Relaxed structures: Sc17TiC12

A second Ti atom was put on Sc sites at different distances from the first, in Ti-doped Sc3C2. All runs used one cell of 30 atoms, in which the atoms and the lattice relaxed.

Sc17TiC12 (C2), relaxed in PBEsol:
{"group": "C2", "cell": {"a": 9.817, "b": 5.64, "c": 15.884, "beta": 90.62}, "sites": [["C", "4c", 0.0014, 0.6675, 0.5963], ["C", "4c", 0.0061, 0.6757, 0.9089], ["C", "4c", 0.1534, 0.1529, 0.0666], ["C", "4c", 0.1614, 0.1677, 0.2598], ["C", "4c", 0.1682, 0.1684, 0.5711], ["C", "4c", 0.1706, 0.1676, 0.763], ["Sc", "2b", 0, 0.3577, 0.5], ["Sc", "4c", 0.0032, 0.321, 0.1633], ["Sc", "4c", 0.0146, 0.013, 0.6679], ["Sc", "4c", 0.155, 0.8228, 0.5], ["Sc", "4c", 0.1585, 0.5103, 0.0009], ["Sc", "4c", 0.1599, 0.8555, 0.1657], ["Sc", "4c", 0.1694, 0.4788, 0.668], ["Sc", "4c", 0.1755, 0.5125, 0.3319], ["Sc", "4c", 0.1851, 0.8245, 0.8369], ["Ti", "2a", 0, 0.9661, 0]]}

Sc8TiC6 (P1), close pair, relaxed in PBEsol:
30
Lattice="-2.8022 4.8727 0.0258 2.8187 4.8823 0.0001 0.0718 -0.0416 -15.8256" pbc="T T T"
C 0.092 3.21 -15.6
Sc 1.854 6.459 -14.455
Sc -0.774 4.949 -14.45
Sc -0.765 7.976 -14.441
C -2.695 4.82 -13.279
C 0.105 6.453 -12.958
Sc -1.822 3.278 -11.783
Sc 1.175 4.836 -11.787
Sc -1.778 6.327 -11.724
C 0.119 3.234 -10.603
C 0.136 9.583 -10.203
Sc -0.864 1.648 -9.223
Ti 1.759 3.236 -9.219
Ti -0.8 4.714 -9.227
C -0.113 6.473 -8.216
C 0.018 3.293 -7.844
Sc 0.876 5.009 -6.658
Sc 0.843 8.069 -6.696
Sc -1.776 6.507 -6.636
C 2.812 4.891 -5.49
C -0.004 6.521 -5.14
Sc 1.948 3.378 -3.996
Sc -1.055 4.888 -3.979
Sc 1.943 6.408 -3.992
C 0.01 3.258 -2.845
C 0.004 0.011 -2.446
Sc 0.884 1.744 -1.318
Sc -1.728 3.253 -1.302
Sc 0.891 4.771 -1.31
C 0.03 6.505 -0.176

Sc8TiC6 (P1), middle pair, relaxed in PBEsol:
30
Lattice="-2.799 4.8699 0.0271 2.8179 4.8809 -0.0001 0.0759 -0.0434 -15.8352" pbc="T T T"
C 0.236 3.189 -15.56
Sc -0.812 4.888 -14.489
Sc 1.874 6.448 -14.469
Ti -0.753 7.891 -14.468
C 0.018 9.53 -13.394
C 0.001 6.438 -13.044
Sc 0.88 1.395 -11.877
Sc 1.053 4.731 -11.908
Sc 0.888 8.083 -11.819
C 0.073 3.143 -10.678
C 2.742 4.704 -10.336
Ti 1.707 3.221 -9.257
Sc -0.858 4.768 -9.256
Sc -0.862 1.663 -9.235
C -0.042 6.604 -8.17
C 0.075 3.291 -7.788
Sc 0.926 5.044 -6.645
Sc -1.709 6.552 -6.584
Sc 0.911 8.089 -6.635
C 0.039 0.043 -5.477
C 0.053 6.551 -5.099
Sc -0.828 1.553 -3.951
Sc -1.003 4.911 -3.938
Sc -0.806 8.275 -3.931
C 0.068 3.289 -2.796
C -2.743 4.903 -2.409
Sc 0.952 1.765 -1.308
Sc 0.968 4.802 -1.257
Sc -1.674 3.289 -1.247
C 0.051 6.559 -0.098

Sc8TiC6 (P1), far pair, relaxed in PBEsol:
30
Lattice="-2.7984 4.8695 0.0271 2.8176 4.8807 0 0.0758 -0.0435 -15.8384" pbc="T T T"
C 0.04 3.174 -15.67
Sc -0.813 4.907 -14.5
Sc 1.81 6.431 -14.506
Sc -0.809 7.94 -14.494
C 0.076 9.661 -13.335
C 0.062 6.426 -12.978
Sc 1.122 4.781 -11.858
Sc -1.853 6.294 -11.797
Sc 0.94 8.129 -11.809
C 0.115 3.176 -10.667
C 0 9.603 -10.259
Sc -0.81 1.697 -9.199
Ti 1.758 3.246 -9.214
Sc -0.811 4.793 -9.214
C 0.019 6.637 -8.123
C 0.127 3.307 -7.773
Sc -1.829 3.239 -6.582
Sc 0.988 5.068 -6.633
Sc -1.652 6.591 -6.531
C 0.051 0.097 -5.414
C 0.19 6.538 -5.044
Ti -0.82 1.477 -3.974
Sc 1.946 3.359 -3.99
Sc -0.991 4.898 -3.948
C -0.049 3.122 -2.908
C 2.763 4.9 -2.519
Sc -1.795 3.198 -1.354
Sc 0.828 4.745 -1.366
Sc 0.833 1.696 -1.333
C -0.013 6.468 -0.181
